Relaxed structures: SnGeO4

Films of SnGeO4 with (010) faces were cut to different thicknesses. Each has the bulk's composition, and bare surfaces. Indices refer to the conventional cell of the ordered crystal (P21/c). The in-plane lattice was held at the bulk's, and all atoms relaxed.

The (010) surface of SnGeO4 (P21/c), 4.9 Å film, relaxed in PBEsol (GPAW):
12
Lattice="4.9274 0.0052 0 -0.2837 4.9027 0 0 0 17.1425" pbc="T T F"
O 2.899 3.915 6.425
O 4.019 1.652 6.674
Ge 2.583 2.46 7.42
Sn 4.344 4.869 7.479
O 1.626 0.918 7.806
O 0.783 3.364 8.156
O 3.246 3.366 8.987
O 4.089 0.921 9.337
Ge 0.119 2.457 9.722
Sn 1.88 4.867 9.664
O 1.555 1.649 10.469
O 0.436 3.913 10.718

The (010) surface of SnGeO4 (P21/c), 7.4 Å film, relaxed in PBEsol (GPAW):
18
Lattice="4.9274 0.0052 0 -0.2837 4.9027 0 0 0 19.5997" pbc="T T F"
O 4.082 1.462 6.501
O 2.942 3.772 6.485
Ge 2.723 2.272 7.415
Sn 4.531 4.734 7.365
O 1.749 0.797 7.943
O 0.707 3.184 8.171
O 4.182 0.81 9.083
O 3.189 3.164 9.052
Sn 2.464 0.003 9.8
Ge -0.142 2.451 9.8
O 1.455 1.744 10.548
O 0.461 4.098 10.516
O 3.937 1.724 11.429
O 2.895 4.111 11.656
Sn 0.113 0.174 12.234
Ge 1.921 2.636 12.185
O 1.702 1.135 13.115
O 0.561 3.445 13.099

The (010) surface of SnGeO4 (P21/c), 9.8 Å film, relaxed in PBEsol (GPAW):
24
Lattice="4.9274 0.0052 0 -0.2837 4.9027 0 0 0 22.057" pbc="T T F"
O 4.166 1.573 6.472
O 2.952 3.867 6.463
Ge 2.811 2.339 7.371
Sn 4.485 4.842 7.399
O 1.695 0.971 7.822
O 0.759 3.458 8.344
O 3.222 3.214 8.972
O 4.072 0.879 9.111
Sn 1.933 4.844 9.639
Ge 4.713 2.488 9.913
O 1.43 1.765 10.512
O 0.269 4.114 10.676
O 2.733 4.117 11.381
O 3.893 1.768 11.545
Ge 2.249 2.486 12.144
Sn 4.396 4.847 12.418
O 1.608 0.876 12.946
O 0.758 3.212 13.085
O 3.223 3.461 13.713
O 4.159 0.974 14.235
Ge 0.347 2.336 14.686
Sn 2.022 4.839 14.658
O 1.702 1.57 15.585
O 0.488 3.865 15.594
